Relaxed structures: NbMoNi3Al3

In NbMoNi3Al3, every Ni atom was replaced by Co or Cu. Each began in the structure of NbMoNi3Al3, and the atoms and the lattice relaxed within its symmetry.

NbMoNi3Al3 (Pmm2), unstable to distortion according to a learned potential, relaxed in PBEsol (VASP):
{"group": "Pmm2", "cell": {"a": 4.178, "b": 4.23, "c": 5.995}, "sites": [["Al", "1b", 0, 0.5, 0.2383], ["Al", "1b", 0, 0.5, 0.766], ["Al", "1c", 0.5, 0, 0.2413], ["Mo", "1a", 0, 0, 0.982], ["Nb", "1d", 0.5, 0.5, 0.5182], ["Ni", "1a", 0, 0, 0.4878], ["Ni", "1c", 0.5, 0, 0.7524], ["Ni", "1d", 0.5, 0.5, 0.0141]]}

NbMoCu3Al3 (Pmm2), unstable to distortion according to a learned potential, relaxed in PBEsol (VASP):
{"group": "Pmm2", "cell": {"a": 3.785, "b": 3.884, "c": 7.662}, "sites": [["Al", "1b", 0, 0.5, 0.7624], ["Al", "1c", 0.5, 0, 0.2464], ["Al", "1c", 0.5, 0, 0.7562], ["Cu", "1a", 0, 0, 0.4694], ["Cu", "1b", 0, 0.5, 0.2434], ["Cu", "1d", 0.5, 0.5, 0.0174], ["Mo", "1a", 0, 0, 0.013], ["Nb", "1d", 0.5, 0.5, 0.4918]]}
